Relaxed structures: Sn2BiSbTe5

In Sn2BiSbTe5, every Sn atom was replaced by Ge or Pb. Each began in the structure of Sn2BiSbTe5, and the atoms and the lattice relaxed within its symmetry.

Sn2BiSbTe5 (P1), relaxed in r2SCAN (VASP):
18
Lattice="-0.0002 -3.126 7.042 7.0583 3.1163 -0.013 -7.1028 6.3206 7.0819" pbc="T T T"
Te 2.825 3.128 1.468
Te -1.321 3.095 2.859
Sb 5.647 3.159 3.054
Sb 1.522 3.178 4.098
Te 1.383 0.037 4.152
Te 4.272 3.055 5.558
Te -2.808 6.258 5.65
Te 0.009 3.147 7
Sn -0.111 0.035 7.159
Sn -0.164 6.317 7.158
Sn 2.617 3.189 8.394
Sn -4.471 6.326 8.397
Te -4.23 3.169 8.472
Te -1.394 6.32 9.887
Bi -1.448 3.191 10.029
Te 1.445 3.118 11.208
Bi -5.596 3.208 11.243
Te -0.032 6.3 14.055

Sn2BiSbTe5 (P1), relaxed in PBEsol (VASP):
18
Lattice="0.0234 -3.0798 6.9044 6.9093 3.0775 0.0142 -6.9333 6.259 6.9338" pbc="T T T"
Te -1.356 3.074 2.859
Sb 5.582 3.122 2.927
Sb 1.509 3.155 4.045
Te 1.398 0.063 4.134
Te 1.456 6.193 4.169
Te 4.162 2.932 5.489
Te -2.76 5.992 5.558
Te 6.86 0.012 6.894
Te -0.011 3.14 6.86
Sn -0.094 0.067 7.024
Sn -0.131 6.28 7.037
Sn 2.657 3.179 8.216
Sn -4.311 6.3 8.214
Te 2.822 0.042 8.3
Te -4.107 3.175 8.252
Bi -1.319 3.17 9.798
Te -1.411 6.277 9.765
Bi -5.434 3.205 10.995

Ge2BiSbTe5 (P1), relaxed in r2SCAN (VASP):
18
Lattice="-0.0323 -3.0639 6.8165 6.8983 2.9505 -0.0912 -7.2109 6.4114 6.9835" pbc="T T T"
Te 2.72 2.917 1.316
Sb 5.363 3.015 2.911
Sb 1.326 3.225 3.943
Te 1.455 -0.002 4.04
Te 1.381 6.111 4.026
Te 4.193 2.911 5.471
Te -2.88 6.117 5.653
Te -0.068 3.033 6.811
Ge -0.221 0.244 6.871
Te -0.252 9.266 6.897
Ge -0.428 6.475 6.964
Te -4.383 3.087 8.207
Ge 2.303 3.25 8.198
Ge -4.761 6.527 8.367
Te -1.384 0.002 9.434
Te -1.605 6.288 9.488
Bi -1.725 3.214 9.788
Bi -5.752 3.434 10.99

Ge2BiSbTe5 (P1), relaxed in PBEsol (VASP):
18
Lattice="-0.0031 -3.0194 6.7098 6.7271 2.9711 -0.0328 -6.8632 6.1908 6.7884" pbc="T T T"
Sb 5.322 3.024 2.886
Sb 1.407 3.122 3.908
Te 1.444 0.039 4.017
Te 1.458 6.043 4.033
Te 4.071 2.832 5.463
Te -2.731 5.881 5.586
Te -0.018 3.004 6.695
Ge -0.111 0.172 6.785
Ge -0.228 6.28 6.832
Te -0.152 9.109 6.763
Te 2.68 -0.074 7.94
Te -4.125 3.028 7.944
Ge 2.41 3.18 8.024
Ge -4.419 6.308 8.075
Te -1.34 -0.011 9.308
Te -1.482 6.157 9.333
Bi -1.481 3.121 9.609
Bi -5.422 3.227 10.72

Pb2BiSbTe5 (P1), relaxed in PBEsol (VASP):
18
Lattice="0.0358 -3.0942 6.9882 6.9667 3.1511 0.0535 -6.9319 6.3583 7.0375" pbc="T T T"
Te 2.833 3.207 1.508
Sb 5.714 3.305 2.949
Te -1.379 3.087 3.03
Sb 1.588 3.282 4.15
Te 1.399 0.073 4.203
Te 1.477 6.284 4.265
Te 4.189 2.852 5.478
Te -2.767 5.911 5.534
Te 6.862 0.086 7.02
Te -0.032 3.231 6.972
Pb -0.077 0.133 7.161
Pb -0.105 6.432 7.176
Pb 2.787 3.293 8.296
Pb -4.222 6.434 8.28
Te -4.1 3.263 8.445
Bi -1.223 3.357 9.894
Te -1.39 6.377 10.035
Bi -5.402 3.341 11.168

Pb2BiSbTe5 (P1), held on the lattice of Sn2BiSbTe5, relaxed in r2SCAN (VASP):
18
Lattice="-0.0002 -3.1253 7.04 7.0576 3.1151 -0.0132 -7.1055 6.3256 7.0828" pbc="T T T"
Te 2.785 3.159 1.492
Sb 5.846 2.999 2.831
Te -1.494 3.164 3.007
Sb 1.635 3.057 4.118
Te 1.342 0.05 4.219
Te 1.429 6.259 4.268
Te 4.156 3.106 5.469
Te -0.18 3.175 7.027
Te 6.919 0.01 7.053
Pb -0.133 -0.002 7.235
Pb -0.161 6.256 7.188
Pb 2.754 3.163 8.263
Pb -4.318 6.317 8.308
Te -4.246 3.2 8.5
Bi -1.258 3.012 9.911
Te -1.484 6.424 10.046
Bi -5.483 3.083 11.213
Te -2.891 3.518 12.601

Pb2BiSbTe5 (P1), held on the lattice of Sn2BiSbTe5, relaxed in PBEsol (VASP):
18
Lattice="0.0235 -3.0795 6.904 6.909 3.0773 0.0143 -6.9332 6.2591 6.9336" pbc="T T T"
Te 2.789 3.121 1.427
Sb 5.665 3.041 2.838
Te -1.456 3.078 3.017
Sb 1.538 3.073 4.044
Te 1.355 0.033 4.159
Te 1.496 6.161 4.228
Te 4.116 2.781 5.392
Te -0.155 3.138 6.818
Te 6.787 0.005 6.869
Pb -0.119 0.033 7.089
Pb -0.135 6.211 7.074
Pb 2.69 3.15 8.147
Pb -4.24 6.25 8.166
Te -4.044 3.167 8.266
Bi -1.219 3.058 9.762
Te -1.433 6.295 9.887
Bi -5.373 3.112 10.99
Te -2.748 3.673 12.359
